Relaxed structures: RbMnBi

In RbMnBi, every Rb atom was replaced by Na, K or Cs. Each began in the structure of RbMnBi, and the atoms and the lattice relaxed within its symmetry.

RbMnBi (P4/nmm), spin-polarized, relaxed in r2SCAN (VASP):
{"group": "P4/nmm", "origin": 2, "cell": {"a": 4.839, "c": 8.671}, "sites": [["Bi", "2c", 0.25, 0.25, 0.8154], ["Mn", "2a", 0.25, 0.75, 0], ["Rb", "2c", 0.25, 0.25, 0.3458]]}

RbMnBi (P4/nmm), spin-polarized, relaxed in PBE (GPAW):
{"group": "P4/nmm", "origin": 2, "cell": {"a": 4.789, "c": 8.843}, "sites": [["Bi", "2c", 0.25, 0.25, 0.8219], ["Mn", "2a", 0.25, 0.75, 0], ["Rb", "2c", 0.25, 0.25, 0.3419]]}

RbMnBi (P4/nmm), spin-polarized, relaxed in LAK (VASP):
{"group": "P4/nmm", "origin": 2, "cell": {"a": 4.943, "c": 8.766}, "sites": [["Bi", "2c", 0.25, 0.25, 0.8114], ["Mn", "2a", 0.25, 0.75, 0], ["Rb", "2c", 0.25, 0.25, 0.3445]]}

NaMnBi (P4/nmm), spin-polarized, relaxed in r2SCAN (VASP):
{"group": "P4/nmm", "origin": 2, "cell": {"a": 4.537, "c": 7.635}, "sites": [["Bi", "2c", 0.25, 0.25, 0.7726], ["Mn", "2a", 0.25, 0.75, 0], ["Na", "2c", 0.25, 0.25, 0.3428]]}

NaMnBi (P4/nmm), spin-polarized, relaxed in PBE (GPAW):
{"group": "P4/nmm", "origin": 2, "cell": {"a": 4.487, "c": 7.654}, "sites": [["Bi", "2c", 0.25, 0.25, 0.776], ["Mn", "2a", 0.25, 0.75, 0], ["Na", "2c", 0.25, 0.25, 0.3397]]}

KMnBi (P4/nmm), spin-polarized, relaxed in r2SCAN (VASP):
{"group": "P4/nmm", "origin": 2, "cell": {"a": 4.761, "c": 8.315}, "sites": [["Bi", "2c", 0.25, 0.25, 0.8032], ["K", "2c", 0.25, 0.25, 0.3442], ["Mn", "2a", 0.25, 0.75, 0]]}

KMnBi (P4/nmm), spin-polarized, relaxed in PBE (GPAW):
{"group": "P4/nmm", "origin": 2, "cell": {"a": 4.705, "c": 8.418}, "sites": [["Bi", "2c", 0.25, 0.25, 0.8082], ["K", "2c", 0.25, 0.25, 0.3428], ["Mn", "2a", 0.25, 0.75, 0]]}

KMnBi (P4/nmm), spin-polarized, relaxed in LAK (VASP):
{"group": "P4/nmm", "origin": 2, "cell": {"a": 4.855, "c": 8.399}, "sites": [["Bi", "2c", 0.25, 0.25, 0.7985], ["K", "2c", 0.25, 0.25, 0.342], ["Mn", "2a", 0.25, 0.75, 0]]}

CsMnBi (P4/nmm), spin-polarized, relaxed in r2SCAN (VASP):
{"group": "P4/nmm", "origin": 2, "cell": {"a": 4.891, "c": 9.169}, "sites": [["Bi", "2c", 0.25, 0.25, 0.8287], ["Cs", "2c", 0.25, 0.25, 0.349], ["Mn", "2a", 0.25, 0.75, 0]]}

CsMnBi (P4/nmm), spin-polarized, relaxed in PBE (GPAW):
{"group": "P4/nmm", "origin": 2, "cell": {"a": 4.838, "c": 9.463}, "sites": [["Bi", "2c", 0.25, 0.25, 0.8368], ["Cs", "2c", 0.25, 0.25, 0.3392], ["Mn", "2a", 0.25, 0.75, 0]]}

CsMnBi (P4/nmm), spin-polarized, relaxed in LAK (VASP):
{"group": "P4/nmm", "origin": 2, "cell": {"a": 5.008, "c": 9.287}, "sites": [["Bi", "2c", 0.25, 0.25, 0.8256], ["Cs", "2c", 0.25, 0.25, 0.349], ["Mn", "2a", 0.25, 0.75, 0]]}

CsMnBi (P4/nmm), held on the lattice of RbMnBi, spin-polarized, relaxed in r2SCAN (VASP):
{"group": "P4/nmm", "origin": 2, "cell": {"a": 4.839, "c": 8.67}, "sites": [["Bi", "2c", 0.25, 0.25, 0.8218], ["Cs", "2c", 0.25, 0.25, 0.359], ["Mn", "2a", 0.25, 0.75, 0]]}

CsMnBi (P4/nmm), held on the lattice of RbMnBi, spin-polarized, relaxed in PBE (GPAW):
{"group": "P4/nmm", "origin": 2, "cell": {"a": 4.789, "c": 8.842}, "sites": [["Bi", "2c", 0.25, 0.25, 0.8268], ["Cs", "2c", 0.25, 0.25, 0.3546], ["Mn", "2a", 0.25, 0.75, 0]]}

CsMnBi (P4/nmm), held on the lattice of RbMnBi, spin-polarized, relaxed in LAK (VASP):
{"group": "P4/nmm", "origin": 2, "cell": {"a": 4.943, "c": 8.762}, "sites": [["Bi", "2c", 0.25, 0.25, 0.8187], ["Cs", "2c", 0.25, 0.25, 0.3581], ["Mn", "2a", 0.25, 0.75, 0]]}
